Relaxed structures: In3GaAlN5

In In3GaAlN5, every In atom was replaced by Sc, Y or Sb. Each began in the structure of In3GaAlN5, and the atoms and the lattice relaxed within its symmetry.

In3GaAlN5 (R3m), relaxed in PBEsol0+SOC:
{"group": "R3m", "cell": {"a": 3.339, "c": 41.325}, "sites": [["Al", "3a", 0, 0, 0.6022], ["Ga", "3a", 0, 0, 0.9958], ["In", "3a", 0, 0, 0.2045], ["In", "3a", 0, 0, 0.3956], ["In", "3a", 0, 0, 0.8001], ["N", "3a", 0, 0, 0.1532], ["N", "3a", 0, 0, 0.3436], ["N", "3a", 0, 0, 0.5575], ["N", "3a", 0, 0, 0.7487], ["N", "3a", 0, 0, 0.9489]]}

In3GaAlN5 (R3m), relaxed in HSE06:
{"group": "R3m", "cell": {"a": 3.365, "c": 41.616}, "sites": [["Al", "3a", 0, 0, 0.6022], ["Ga", "3a", 0, 0, 0.9957], ["In", "3a", 0, 0, 0.2046], ["In", "3a", 0, 0, 0.3956], ["In", "3a", 0, 0, 0.8001], ["N", "3a", 0, 0, 0.1532], ["N", "3a", 0, 0, 0.3436], ["N", "3a", 0, 0, 0.5576], ["N", "3a", 0, 0, 0.7487], ["N", "3a", 0, 0, 0.9488]]}

Sc3GaAlN5 (R3m), relaxed in r2SCAN:
{"group": "R3m", "cell": {"a": 3.311, "c": 41.097}, "sites": [["Al", "3a", 0, 0, 0.6018], ["Ga", "3a", 0, 0, 0.9965], ["N", "3a", 0, 0, 0.1525], ["N", "3a", 0, 0, 0.345], ["N", "3a", 0, 0, 0.556], ["N", "3a", 0, 0, 0.7487], ["N", "3a", 0, 0, 0.9488], ["Sc", "3a", 0, 0, 0.204], ["Sc", "3a", 0, 0, 0.3966], ["Sc", "3a", 0, 0, 0.8002]]}

Sc3GaAlN5 (R3m), relaxed in PBEsol:
{"group": "R3m", "cell": {"a": 3.299, "c": 40.947}, "sites": [["Al", "3a", 0, 0, 0.3982], ["Ga", "3a", 0, 0, 0.0033], ["N", "3a", 0, 0, 0.0512], ["N", "3a", 0, 0, 0.2513], ["N", "3a", 0, 0, 0.4444], ["N", "3a", 0, 0, 0.6547], ["N", "3a", 0, 0, 0.8476], ["Sc", "3a", 0, 0, 0.1999], ["Sc", "3a", 0, 0, 0.6032], ["Sc", "3a", 0, 0, 0.7963]]}

Sc3GaAlN5 (R3m), relaxed in HSE06:
{"group": "R3m", "cell": {"a": 3.309, "c": 41.008}, "sites": [["Al", "3a", 0, 0, 0.6017], ["Ga", "3a", 0, 0, 0.9965], ["N", "3a", 0, 0, 0.1525], ["N", "3a", 0, 0, 0.3452], ["N", "3a", 0, 0, 0.5558], ["N", "3a", 0, 0, 0.7487], ["N", "3a", 0, 0, 0.9487], ["Sc", "3a", 0, 0, 0.204], ["Sc", "3a", 0, 0, 0.3967], ["Sc", "3a", 0, 0, 0.8002]]}

Y3GaAlN5 (R3m), relaxed in PBEsol:
{"group": "R3m", "cell": {"a": 3.463, "c": 43.317}, "sites": [["Al", "3a", 0, 0, 0.3966], ["Ga", "3a", 0, 0, 0.006], ["N", "3a", 0, 0, 0.0511], ["N", "3a", 0, 0, 0.2523], ["N", "3a", 0, 0, 0.4399], ["N", "3a", 0, 0, 0.6589], ["N", "3a", 0, 0, 0.8457], ["Y", "3a", 0, 0, 0.2], ["Y", "3a", 0, 0, 0.6062], ["Y", "3a", 0, 0, 0.7934]]}

Y3GaAlN5 (R3m), relaxed in PBEsol0+SOC:
{"group": "R3m", "cell": {"a": 3.451, "c": 43.137}, "sites": [["Al", "3a", 0, 0, 0.3966], ["Ga", "3a", 0, 0, 0.0062], ["N", "3a", 0, 0, 0.051], ["N", "3a", 0, 0, 0.2523], ["N", "3a", 0, 0, 0.4398], ["N", "3a", 0, 0, 0.6591], ["N", "3a", 0, 0, 0.8457], ["Y", "3a", 0, 0, 0.1999], ["Y", "3a", 0, 0, 0.6063], ["Y", "3a", 0, 0, 0.7932]]}

Y3GaAlN5 (R3m), relaxed in HSE06:
{"group": "R3m", "cell": {"a": 3.477, "c": 43.366}, "sites": [["Al", "3a", 0, 0, 0.3968], ["Ga", "3a", 0, 0, 0.0063], ["N", "3a", 0, 0, 0.0511], ["N", "3a", 0, 0, 0.2523], ["N", "3a", 0, 0, 0.4399], ["N", "3a", 0, 0, 0.659], ["N", "3a", 0, 0, 0.8456], ["Y", "3a", 0, 0, 0.1998], ["Y", "3a", 0, 0, 0.6062], ["Y", "3a", 0, 0, 0.7931]]}

Sb3GaAlN5 (R3m), unstable to distortion according to a learned potential, relaxed in PBEsol:
{"group": "R3m", "cell": {"a": 3.217, "c": 49.063}, "sites": [["Al", "3a", 0, 0, 0.6089], ["Ga", "3a", 0, 0, 0.9936], ["N", "3a", 0, 0, 0.1462], ["N", "3a", 0, 0, 0.3383], ["N", "3a", 0, 0, 0.5695], ["N", "3a", 0, 0, 0.7493], ["N", "3a", 0, 0, 0.9522], ["Sb", "3a", 0, 0, 0.2123], ["Sb", "3a", 0, 0, 0.3878], ["Sb", "3a", 0, 0, 0.792]]}

Sb3GaAlN5 (R3m), unstable to distortion according to a learned potential, relaxed in HSE06:
{"group": "R3m", "cell": {"a": 3.215, "c": 50.507}, "sites": [["Al", "3a", 0, 0, 0.3891], ["Ga", "3a", 0, 0, 0.0058], ["N", "3a", 0, 0, 0.0463], ["N", "3a", 0, 0, 0.2508], ["N", "3a", 0, 0, 0.4276], ["N", "3a", 0, 0, 0.6615], ["N", "3a", 0, 0, 0.86], ["Sb", "3a", 0, 0, 0.2117], ["Sb", "3a", 0, 0, 0.6137], ["Sb", "3a", 0, 0, 0.7835]]}

Y3GaAlN5 (R3m), held on the lattice of In3GaAlN5, relaxed in r2SCAN:
{"group": "R3m", "cell": {"a": 3.369, "c": 41.77}, "sites": [["Al", "3a", 0, 0, 0.6042], ["Ga", "3a", 0, 0, 0.9942], ["N", "3a", 0, 0, 0.1545], ["N", "3a", 0, 0, 0.3401], ["N", "3a", 0, 0, 0.5608], ["N", "3a", 0, 0, 0.7474], ["N", "3a", 0, 0, 0.9489], ["Y", "3a", 0, 0, 0.2069], ["Y", "3a", 0, 0, 0.3931], ["Y", "3a", 0, 0, 0.7998]]}

Y3GaAlN5 (R3m), held on the lattice of In3GaAlN5, relaxed in PBEsol:
{"group": "R3m", "cell": {"a": 3.365, "c": 41.689}, "sites": [["Al", "3a", 0, 0, 0.6042], ["Ga", "3a", 0, 0, 0.9945], ["N", "3a", 0, 0, 0.1543], ["N", "3a", 0, 0, 0.3403], ["N", "3a", 0, 0, 0.5605], ["N", "3a", 0, 0, 0.7474], ["N", "3a", 0, 0, 0.9489], ["Y", "3a", 0, 0, 0.2067], ["Y", "3a", 0, 0, 0.3933], ["Y", "3a", 0, 0, 0.7998]]}

Y3GaAlN5 (R3m), held on the lattice of In3GaAlN5, relaxed in HSE06:
{"group": "R3m", "cell": {"a": 3.365, "c": 41.615}, "sites": [["Al", "3a", 0, 0, 0.396], ["Ga", "3a", 0, 0, 0.0058], ["N", "3a", 0, 0, 0.0512], ["N", "3a", 0, 0, 0.2525], ["N", "3a", 0, 0, 0.4395], ["N", "3a", 0, 0, 0.6596], ["N", "3a", 0, 0, 0.8456], ["Y", "3a", 0, 0, 0.2], ["Y", "3a", 0, 0, 0.6067], ["Y", "3a", 0, 0, 0.7931]]}
